Relaxed structures: In4SiGe3O14

In In4SiGe3O14, one Ge atom in 6 was replaced by Al, Ga or Sn. All runs used one cell of 44 atoms, in which the atoms and the lattice relaxed.

Al substituting for Ge in In4SiGe3O14 (R-3m), 1 in 6, spin-polarized, relaxed in PBE:
{"group": "C2/m", "cell": {"a": 12.021, "b": 6.965, "c": 11.911, "beta": 109.88}, "sites": [["Al", "2a", 0, 0, 0], ["Ge", "2d", 0, 0.5, 0.5], ["Ge", "4e", 0.25, 0.25, 0], ["Ge", "4f", 0.25, 0.25, 0.5], ["In", "2b", 0, 0.5, 0], ["In", "2c", 0, 0, 0.5], ["In", "4i", 0.2497, 0, 0.7503], ["In", "8j", 0.0002, 0.2464, 0.7543], ["O", "4i", 0.063, 0, 0.6898], ["O", "4i", 0.0641, 0.5, 0.1911], ["O", "4i", 0.095, 0, 0.1648], ["O", "4i", 0.0955, 0.5, 0.664], ["O", "4i", 0.2112, 0, 0.5454], ["O", "4i", 0.2138, 0.5, 0.0473], ["O", "8j", 0.0827, 0.2953, 0.4533], ["O", "8j", 0.0838, 0.2061, 0.9548], ["O", "8j", 0.2152, 0.1913, 0.3363], ["O", "8j", 0.2155, 0.3096, 0.8345], ["Si", "4i", 0.2485, 0, 0.25]]}

Ga substituting for Ge in In4SiGe3O14 (R-3m), 1 in 6, spin-polarized, relaxed in PBE:
{"group": "C2/m", "cell": {"a": 12.129, "b": 6.95, "c": 11.908, "beta": 109.5}, "sites": [["Ga", "2a", 0, 0, 0], ["Ge", "2d", 0, 0.5, 0.5], ["Ge", "4e", 0.25, 0.25, 0], ["Ge", "4f", 0.25, 0.25, 0.5], ["In", "2b", 0, 0.5, 0], ["In", "2c", 0, 0, 0.5], ["In", "4i", 0.2482, 0, 0.7504], ["In", "8j", 0.0023, 0.2472, 0.2479], ["O", "4i", 0.0635, 0, 0.6894], ["O", "4i", 0.0678, 0.5, 0.1924], ["O", "4i", 0.0933, 0, 0.1719], ["O", "4i", 0.0946, 0.5, 0.6655], ["O", "4i", 0.2115, 0, 0.545], ["O", "4i", 0.222, 0.5, 0.05], ["O", "8j", 0.0827, 0.2951, 0.4532], ["O", "8j", 0.0836, 0.2189, 0.9523], ["O", "8j", 0.2181, 0.1913, 0.3383], ["O", "8j", 0.2203, 0.3108, 0.8355], ["Si", "4i", 0.2488, 0, 0.2511]]}

Sn substituting for Ge in In4SiGe3O14 (R-3m), 1 in 6, relaxed in PBE:
{"group": "C2/m", "cell": {"a": 12.313, "b": 6.925, "c": 11.893, "beta": 108.9}, "sites": [["Ge", "2d", 0, 0.5, 0.5], ["Ge", "4e", 0.25, 0.25, 0], ["Ge", "4f", 0.25, 0.25, 0.5], ["In", "2b", 0, 0.5, 0], ["In", "2c", 0, 0, 0.5], ["In", "4i", 0.2466, 0, 0.751], ["In", "8j", 0.0064, 0.2521, 0.2554], ["O", "4i", 0.0638, 0, 0.6891], ["O", "4i", 0.0713, 0.5, 0.1921], ["O", "4i", 0.0909, 0, 0.1783], ["O", "4i", 0.0915, 0.5, 0.6687], ["O", "4i", 0.2125, 0, 0.5451], ["O", "4i", 0.2295, 0.5, 0.0504], ["O", "8j", 0.0834, 0.2948, 0.4551], ["O", "8j", 0.0834, 0.2298, 0.9492], ["O", "8j", 0.2208, 0.1911, 0.3401], ["O", "8j", 0.2277, 0.3098, 0.8383], ["Si", "4i", 0.2498, 0.5, 0.748], ["Sn", "2a", 0, 0, 0]]}
